Relaxed structures: SnGe6

One point defect at a time was put into SnGe6: Ge vacancy (site 3 of 6); Ge vacancy (site 5 of 6). The perfect cell has 42 atoms. Its lattice was held, and the atoms relaxed.

SnGe6 (R-3m), relaxed in LDA (CP2K):
{"group": "R-3m", "cell": {"a": 4.045, "c": 69.387}, "sites": [["Ge", "6c", 0, 0, 0.0571], ["Ge", "6c", 0, 0, 0.0919], ["Ge", "6c", 0, 0, 0.1953], ["Ge", "6c", 0, 0, 0.2302], ["Ge", "6c", 0, 0, 0.339], ["Ge", "6c", 0, 0, 0.4825], ["Sn", "6c", 0, 0, 0.3765]]}

A neutral Ge vacancy (site 3 of 6) in SnGe6 (R-3m), 42-atom cell, relaxed in r2SCAN (our DFT code):
41
Lattice="6.1643 -3.5589 0 0 7.1179 0 2.0547 1.1863 23.5189" pbc="T T T"
Ge 6.176 -1.18 0.346
Ge 4.116 2.377 0.362
Ge 2.062 5.935 0.362
Sn 6.169 -1.184 3.024
Sn 4.107 2.374 3.034
Sn 2.055 5.929 3.034
Ge 4.112 -0.002 4.053
Ge 2.053 3.558 4.068
Ge 6.164 3.561 4.053
Ge 4.105 -0.004 6.518
Ge 2.048 3.555 6.537
Ge 6.159 3.557 6.518
Ge 2.049 1.174 7.335
Ge 6.151 1.188 7.335
Ge 4.109 4.745 7.334
Ge 2.044 1.166 9.817
Ge 6.141 1.187 9.817
Ge 4.106 4.743 9.816
Ge 6.175 -1.18 10.615
Ge 4.07 2.38 10.629
Ge 2.042 5.894 10.629
Ge 6.174 -1.181 13.097
Ge 4.049 2.381 13.119
Ge 2.032 5.875 13.119
Ge 4.09 -0.016 13.815
Ge 6.141 3.551 13.815
Ge 2.012 3.534 14.154
Ge 4.126 -0.001 16.264
Ge 6.172 3.574 16.264
Ge 6.325 1.118 16.828
Ge 2.076 1.36 16.828
Ge 3.99 4.676 16.882
Ge 2.073 1.214 19.293
Ge 6.197 1.188 19.293
Ge 4.126 4.755 19.331
Sn 6.204 -1.163 20.388
Sn 4.12 2.383 20.376
Sn 2.069 5.935 20.376
Ge 6.169 -1.183 23.064
Ge 4.126 2.371 23.057
Ge 2.061 5.947 23.057

A neutral Ge vacancy (site 3 of 6) in SnGe6 (R-3m), 42-atom cell, relaxed in PBEsol (our DFT code):
41
Lattice="6.1586 -3.5557 0 0 7.1113 0 2.0529 1.1852 23.505" pbc="T T T"
Ge 6.164 -1.182 0.318
Ge 4.107 2.373 0.344
Ge 2.055 5.926 0.344
Sn 6.163 -1.183 3.001
Sn 4.101 2.372 3.018
Sn 2.052 5.921 3.018
Ge 4.108 -0.002 4.054
Ge 2.049 3.553 4.076
Ge 6.158 3.559 4.054
Ge 4.105 -0.002 6.525
Ge 6.157 3.556 6.525
Ge 2.05 3.554 6.554
Ge 2.051 1.172 7.353
Ge 6.147 1.19 7.353
Ge 4.113 4.745 7.352
Ge 2.051 1.166 9.842
Ge 6.141 1.193 9.842
Ge 4.117 4.748 9.842
Ge 6.187 -1.169 10.657
Ge 4.07 2.387 10.661
Ge 2.05 5.887 10.661
Ge 6.207 -1.157 13.148
Ge 4.038 2.399 13.155
Ge 2.044 5.853 13.155
Ge 4.098 -0.006 13.826
Ge 6.149 3.552 13.826
Ge 2.036 3.546 14.342
Ge 4.112 -0.001 16.28
Ge 6.161 3.562 16.28
Ge 6.379 1.067 16.737
Ge 2.061 1.435 16.737
Ge 3.897 4.62 16.756
Ge 2.059 1.209 19.217
Ge 6.183 1.179 19.217
Ge 4.1 4.738 19.231
Sn 6.178 -1.174 20.341
Sn 4.105 2.377 20.337
Sn 2.058 5.922 20.337
Ge 6.154 -1.188 23.022
Ge 4.119 2.365 23.019
Ge 2.055 5.941 23.019

A neutral Ge vacancy (site 3 of 6) in SnGe6 (R-3m), 42-atom cell, relaxed in LDA (CP2K):
41
Lattice="6.0672 -3.5029 0 0 7.0058 0 2.0224 1.1676 23.129" pbc="T T T"
Ge 6.076 -1.163 0.323
Ge 4.049 2.339 0.347
Ge 2.027 5.84 0.347
Sn 6.072 -1.165 2.962
Sn 4.042 2.337 2.976
Sn 2.023 5.835 2.976
Ge 4.048 -0.002 3.972
Ge 2.02 3.501 3.991
Ge 6.067 3.506 3.972
Ge 4.042 -0.003 6.407
Ge 2.017 3.5 6.432
Ge 6.063 3.502 6.407
Ge 2.019 1.154 7.219
Ge 6.054 1.171 7.219
Ge 4.047 4.672 7.219
Ge 2.015 1.147 9.669
Ge 6.046 1.172 9.669
Ge 4.047 4.672 9.668
Ge 6.087 -1.156 10.465
Ge 4.005 2.348 10.477
Ge 2.013 5.797 10.477
Ge 6.097 -1.151 12.915
Ge 3.98 2.353 12.932
Ge 2.006 5.773 12.932
Ge 4.031 -0.012 13.603
Ge 6.05 3.497 13.603
Ge 1.992 3.485 14.053
Ge 4.057 -0.002 16.015
Ge 6.072 3.515 16.015
Ge 6.281 1.063 16.505
Ge 2.039 1.405 16.505
Ge 3.856 4.562 16.542
Ge 2.036 1.202 18.949
Ge 6.104 1.162 18.949
Ge 4.046 4.671 18.975
Sn 6.093 -1.153 20.028
Sn 4.056 2.342 20.021
Sn 2.034 5.844 20.021
Ge 6.066 -1.168 22.663
Ge 4.061 2.331 22.658
Ge 2.027 5.854 22.658

A neutral Ge vacancy (site 5 of 6) in SnGe6 (R-3m), 42-atom cell, relaxed in r2SCAN (our DFT code):
41
Lattice="6.1643 -3.5589 0 0 7.1179 0 2.0547 1.1863 23.5189" pbc="T T T"
Ge 6.168 -1.187 0.394
Ge 4.109 2.372 0.409
Ge 2.056 5.935 0.394
Sn 6.159 -1.191 3.067
Sn 4.102 2.368 3.09
Sn 2.048 5.929 3.067
Ge 4.103 -0.014 4.108
Ge 2.039 3.561 4.108
Ge 6.163 3.558 4.107
Ge 4.097 -0.022 6.577
Ge 2.029 3.559 6.577
Ge 6.159 3.556 6.575
Ge 2.065 1.192 7.379
Ge 6.121 1.194 7.395
Ge 4.094 4.704 7.395
Ge 2.068 1.194 9.86
Ge 6.094 1.197 9.883
Ge 4.084 4.679 9.883
Ge 6.142 -1.204 10.564
Ge 2.029 5.921 10.564
Ge 4.062 2.345 10.97
Ge 6.18 -1.187 13.01
Ge 2.062 5.946 13.01
Ge 4.13 0.166 13.577
Ge 2.208 3.494 13.577
Ge 6.052 3.494 13.626
Ge 4.13 0.046 16.072
Ge 2.105 3.553 16.072
Ge 6.167 3.561 16.102
Ge 2.081 1.202 16.923
Ge 6.187 1.196 16.914
Ge 4.129 4.76 16.914
Ge 2.062 1.19 19.393
Ge 6.185 1.185 19.386
Ge 4.119 4.764 19.386
Sn 6.175 -1.182 20.432
Sn 4.125 2.382 20.407
Sn 2.064 5.938 20.432
Ge 6.167 -1.187 23.106
Ge 4.115 2.376 23.092
Ge 2.055 5.934 23.106

A neutral Ge vacancy (site 5 of 6) in SnGe6 (R-3m), 42-atom cell, relaxed in PBEsol (our DFT code):
41
Lattice="6.1586 -3.5557 0 0 7.1113 0 2.0529 1.1852 23.505" pbc="T T T"
Ge 6.163 -1.187 0.383
Ge 4.102 2.368 0.408
Ge 2.053 5.931 0.383
Sn 6.16 -1.187 3.061
Sn 4.103 2.369 3.101
Sn 2.052 5.928 3.061
Ge 4.106 -0.017 4.138
Ge 2.038 3.565 4.138
Ge 6.17 3.562 4.138
Ge 4.104 -0.022 6.615
Ge 2.033 3.565 6.615
Ge 6.173 3.564 6.615
Ge 2.088 1.206 7.445
Ge 6.118 1.206 7.448
Ge 4.103 4.695 7.448
Ge 2.136 1.233 9.94
Ge 6.065 1.233 9.945
Ge 4.101 4.636 9.945
Ge 6.154 -1.189 10.559
Ge 2.047 5.924 10.559
Ge 4.096 2.365 11.314
Ge 6.161 -1.187 13.006
Ge 2.053 5.929 13.006
Ge 4.109 0.215 13.489
Ge 5.973 3.449 13.498
Ge 2.241 3.451 13.489
Ge 4.109 0.045 15.994
Ge 2.093 3.537 15.994
Ge 6.128 3.538 16
Ge 2.049 1.183 16.845
Ge 6.172 1.182 16.843
Ge 4.109 4.754 16.843
Ge 2.043 1.18 19.324
Ge 6.176 1.177 19.322
Ge 4.107 4.76 19.322
Sn 6.161 -1.186 20.403
Sn 4.112 2.374 20.361
Sn 2.053 5.929 20.403
Ge 6.159 -1.189 23.082
Ge 4.11 2.373 23.056
Ge 2.05 5.928 23.082

A neutral Ge vacancy (site 5 of 6) in SnGe6 (R-3m), 42-atom cell, relaxed in LDA (CP2K):
41
Lattice="6.0672 -3.5029 0 0 7.0058 0 2.0224 1.1676 23.129" pbc="T T T"
Ge 6.071 -1.169 0.384
Ge 4.043 2.334 0.403
Ge 2.024 5.842 0.384
Sn 6.064 -1.171 3.015
Sn 4.038 2.331 3.045
Sn 2.018 5.837 3.015
Ge 4.041 -0.016 4.04
Ge 2.007 3.507 4.04
Ge 6.07 3.505 4.04
Ge 4.036 -0.023 6.48
Ge 1.998 3.507 6.48
Ge 6.069 3.504 6.479
Ge 2.044 1.18 7.282
Ge 6.023 1.181 7.294
Ge 4.034 4.625 7.294
Ge 2.06 1.189 9.732
Ge 5.99 1.191 9.748
Ge 4.026 4.592 9.748
Ge 6.052 -1.181 10.398
Ge 2.003 5.831 10.398
Ge 4.011 2.316 10.939
Ge 6.079 -1.17 12.806
Ge 2.026 5.849 12.806
Ge 4.06 0.22 13.312
Ge 2.221 3.406 13.312
Ge 5.892 3.402 13.344
Ge 4.06 0.049 15.778
Ge 2.072 3.491 15.778
Ge 6.056 3.496 15.798
Ge 2.038 1.176 16.618
Ge 6.088 1.173 16.612
Ge 4.06 4.686 16.612
Ge 2.023 1.168 19.058
Ge 6.088 1.163 19.054
Ge 4.052 4.691 19.054
Sn 6.075 -1.165 20.085
Sn 4.057 2.342 20.052
Sn 2.029 5.844 20.085
Ge 6.069 -1.169 22.717
Ge 4.05 2.338 22.697
Ge 2.022 5.841 22.717
